Relaxed structures: Ba2TiNbSe6

In Ba2TiNbSe6, every Ba atom was replaced by Ca, Sr or Pb. Each began in the structure of Ba2TiNbSe6, and the atoms and the lattice relaxed within its symmetry.

Ba2TiNbSe6 (P-3m1), relaxed in PBEsol (Quantum ESPRESSO):
{"group": "P-3m1", "cell": {"a": 7.018, "c": 5.871}, "sites": [["Ba", "2d", "1/3", "2/3", 0.7467], ["Nb", "1b", 0, 0, 0.5], ["Se", "6i", 0.1735, 0.347, 0.2462], ["Ti", "1a", 0, 0, 0]]}

Sr2TiNbSe6 (P-3m1), held on the lattice of Ba2TiNbSe6, relaxed in PBEsol (Quantum ESPRESSO):
{"group": "P-3m1", "cell": {"a": 7.018, "c": 5.871}, "sites": [["Nb", "1b", 0, 0, 0.5], ["Se", "6i", 0.1743, 0.3487, 0.2462], ["Sr", "2d", "1/3", "2/3", 0.7462], ["Ti", "1a", 0, 0, 0]]}
